Relaxed structures: ZnHgSSe

Films of ZnHgSSe with (11-20) faces were cut to different thicknesses. Each has the bulk's composition, and bare surfaces. Indices refer to the conventional cell of the ordered crystal (R3m). The in-plane lattice was held at the bulk's, and all atoms relaxed.

The (11-20) surface of ZnHgSSe (R3m), 6.1 Å film, relaxed in PBEsol (VASP):
12
Lattice="7.054 0.0004 0 -2.3507 6.6493 0 0 0 17.0727" pbc="T T F"
S 3.717 2.553 6.307
Se -1.307 5.713 6.398
Hg 3.293 0.188 6.851
Zn 5.69 3.4 6.985
Se 0.123 2.322 8.536
Hg 2.678 3.263 8.536
S 2.555 5.805 8.536
Zn -2.274 6.461 8.536
Zn 5.69 3.4 10.087
Hg 3.293 0.188 10.222
Se -1.307 5.713 10.675
S 3.717 2.553 10.766
